GaAl4P2Sb2As (C2)

This crystal was derived from GaAl4P2As3 (Imm2; itself made from AlAs by substitution) by replacing 66.7% of the As by Sb in an ordered pattern.

Method
VASP relaxed the cell in HSE06, with PBE PAW potentials (Al, P, Ga_d, As, Sb_GW), a 450 eV cutoff, Gaussian smearing of 0.02 eV, 25% exact exchange screened at 0.2 1/Å, and energies, forces and stresses corrected to twice the k-points along each axis by r2SCAN's change. A copy was also relaxed with r2SCAN (VASP).

Computing times, on virtual CPUs of a shared Intel Xeon server
Method | k-points | One run
HSE06 (VASP) | 2×2×2 | 7.5 min on 12 CPUs
r2SCAN (VASP) | 4×4×4 | 3.6 min on 4 CPUs
TM (VASP) | 4×4×4 | 3.7 min on 4 CPUs
B3LYP (VASP) | 2×2×2 | 6.6 min on 6 CPUs
One run is the wall time to compute the 20-atom cell from scratch, at fixed geometry with those k-points, plus any analysis of its bands, orbitals and charges, which differs between methods. Semilocal runs correct the energies, forces and stresses of HSE06 (VASP) for a coarse k-mesh, and a single run's time leaves them out.

Spin-orbit coupling is left out of the properties listed below, though the crystal holds Sb. The formation energy's elemental references include orthorhombic P. The HSE06 k-mesh is coarse, which can put its gap about 0.1 eV off.

Structure
Monoclinic, C2 (No. 5), with a = 5.779 Å, b = 28.966 Å, c = 5.780 Å, β = 90.0°
Al 4c (0.253, 0.2562, 0.251), 4c (0.237, 0.3459, 0.756), 4c (0.250, 0.4500, 0.223), 4c (0.247, 0.6438, 0.250)
P 2b (0, 0.3004, 1/2), 2a (0, 0.8018, 0), 2b (0, 0.1000, 1/2), 2a (0, 0.5985, 0)
Ga 4c (0.239, 0.0538, 0.246)
Sb 2b (0, 0.8986, 1/2), 2b (0, 0.5012, 1/2), 2b (0, 0.6999, 1/2), 2a (0, 0.2001, 0)
As 2a (0, 0.3974, 0), 2a (0, 0.0026, 0)

Properties
Method | Band gap (eV) | Formation energy (eV/atom) | Volume per atom (Å³) | Harmonic-mean electron mass (m_e)
HSE06 | 1.43 | −0.441 | 24.19 | n/a
r2SCAN | 1.12 | −0.431 | 24.25 | 0.255

In HSE06 the gap is direct in this ordered cell. The hybrid B3LYP in the program VASP disagrees on the band gap, giving 1.94 eV. PBEsol in the program VASP disagrees on the formation energy, giving −0.282 eV/atom.

Stability
Its HSE06 energy of mixing from GaAl4P2As3 and GaAl4P2Sb3 in the Imm2 structure is +13 meV/atom.